Ga2In2B2AsSb5 (Pmm2)

This crystal was built from Ga2Al4AsSb5 (Pmm2; itself made from AlSb by substitution) by replacing Al by B, then replacing 50% of the B by In in an ordered pattern.

The geometry is from r2SCAN (VASP, 520 eV cutoff) under symmetry constraints. Single-point runs followed with the hybrid HSE06 (VASP). Values from PBEsol (VASP) follow a separate relaxation.

Computing times, on virtual CPUs of a shared Intel Xeon server
Method | k-points | One run
r2SCAN (VASP) | 8×3×6 | not given
r2SCAN (GPAW) | 8×3×6 | 6.2 min on 8 CPUs
PBEsol (VASP) | 8×3×6 | not given
SCAN (VASP) | 8×3×6 | not given
HSE12s (VASP) | 5×2×3 | not given
HSE06 (VASP) | 5×2×3 | not given
One run is the wall time to compute the 12-atom cell from scratch, at fixed geometry with those k-points, plus any analysis of its bands, orbitals and charges, which differs between methods.

Spin-orbit coupling is left out of the properties listed below, though the crystal holds Sb. The density of states is a broadened average over interpolated bands, and can be 20% or more from the value at the Fermi level itself.

Property | r2SCAN | HSE06 | PBEsol
Band gap (eV) | 0.03 | 0.39 | 0.00
Formation energy (eV/atom) | 0.040 | n/a | 0.143
Volume per atom (Å³) | 25.72 | n/a | 25.37
Density of states within 0.4 eV of E_F (states/eV per atom) | n/a | n/a | 0.07

The r2SCAN gap is so narrow that the bands may be crossed or inverted.

At 0 K, the machine-learned potential PET-OMAD-S finds no imaginary vibration in a supercell of 48 atoms. In r2SCAN it is unstable against its elements.

The crystal is orthorhombic (Pmm2). Its primitive cell in extended XYZ format, in Å:
12
Lattice="4.1304 0 0 0 12.4201 0 0 0 6.0168" pbc="T T T"
In 0 0 5.966
In 2.065 6.21 3.176
B 2.065 2.001 2.953
B 2.065 10.419 2.953
Ga 0 4.08 5.985
Ga 0 8.34 5.985
As 0 6.21 4.804
Sb 0 2.15 4.192
Sb 2.065 3.849 1.566
Sb 2.065 8.571 1.566
Sb 0 10.27 4.192
Sb 2.065 0 1.787